Sr2Cu2VF12 (P-1)

The starting structure is that of Ba2Cu2VF12 (P-1), with Ba replaced by Sr.

Method
VASP relaxed the atoms and the lattice in PBE+U, with PBE PAW potentials (F, V_pv, Cu, Sr_sv), a 520 eV cutoff, Gaussian smearing of 0.05 eV, U = 3.25 eV on V d and 6×3×4 k-points along the computed cell's own vectors. r2SCAN was run once at that geometry, with no U, from the same starting spins. The spins are collinear and spin–orbit coupling is left out, so no moment has an orbital part. An atom's moment is the part within a sphere round it, so the atoms' moments needn't add up to the cell's. In a test, such moments on V to Ni lay typically 0.2 to 0.4 μB from measured ordered moments. In a test, a search of spin orders like the one below ended with antiparallel spins for three in four known antiferromagnets, and with parallel ones for seven in eight ferromagnets.

Computing times, on virtual CPUs of a shared server
Method | k-points | Work | Runs | Total CPU time
PBE+U (VASP) | 6×3×4 | 1 cell of 17 atoms, relaxed | 6 | 9.4 h
r2SCAN (VASP) | 6×3×4 | 1 cell of 17 atoms, fixed geometry | 1 | 2.9 h
A total includes any relaxation, mostly from another method's geometry, and further runs for band edges, spin states, other properties or references, whose cells and meshes can differ.

The atoms moved far, or the cell changed much in shape, as it relaxed. So its bonds may not be those of the starting structure. The PBE+U formation energy is against the pure elements, each relaxed by the same method but with no U on V. It includes the fitted corrections of Wang et al. (2021) that the Materials Project uses: −0.462 eV for each F and −1.700 eV for each V. In a test on known compounds, such values lay typically 0.05 eV per atom from measured enthalpies, and over 0.18 in one case of ten. It doesn't show whether the crystal is stable against other compounds.

Structure
The crystal is triclinic (P-1). Its 17-atom cell in JSON:
{"lattice_angstrom": [[4.8853, 0.4858, 0.4463], [2.6052, 9.0515, -0.2862], [3.0083, 2.7482, 6.0733]], "species": ["F", "F", "F", "F", "F", "F", "F", "F", "F", "F", "F", "F", "V", "Cu", "Cu", "Sr", "Sr"], "fractional": [[0.7956, 0.3705, 0.0048], [0.2044, 0.6295, 0.9952], [0.0829, 0.3256, 0.2502], [0.9171, 0.6744, 0.7498], [0.6131, 0.5797, 0.2142], [0.3869, 0.4203, 0.7858], [0.8166, 0.0508, 0.3889], [0.1834, 0.9492, 0.6111], [0.2771, 0.2481, 0.5573], [0.7229, 0.7519, 0.4427], [0.5712, 0.0754, 0.0952], [0.4288, 0.9246, 0.9048], [0.0, 0.5, 0.0], [0.4718, 0.18, 0.2997], [0.5282, 0.82, 0.7003], [0.2913, 0.825, 0.3132], [0.7087, 0.175, 0.6868]]}

Spin moments in μB, in the same order of atoms:
PBE+U: 0.03 0.03 0.04 0.04 −0.01 −0.01 0.08 0.08 0.08 0.08 0.06 0.06 −0.99 0.70 0.70 0.00 0.00
r2SCAN: 0.03 0.03 0.04 0.04 −0.02 −0.02 0.07 0.07 0.07 0.07 0.05 0.05 −0.98 0.76 0.76 0.00 0.00

Results
Property | Method and value
Net spin moment of the 17-atom cell | PBE+U gives 1.00 μB, r2SCAN gives 1.00 μB
Formation energy | PBE+U gives −3.039 eV/atom
Volume | PBE+U gives 15.02 Å³ per atom

In PBE+U the state given has antiparallel spins that don't cancel, and a gap at the computed k-points. Its spins started with sizes of 3 μB on V and 1 μB on Cu. The crystal was first relaxed from a start with parallel spins, and two other patterns of signs were then tried at that geometry. The lower lay 9 meV per atom of Cu or V below the first state, so it was relaxed in its turn and is the one given. The first had parallel spins, with a net moment of 3.00 μB for this cell. So small a difference leaves the true order open. The relaxation kept the symmetry of the atoms and their starting spins. Any distortions of under 0.02 Å were then averaged out.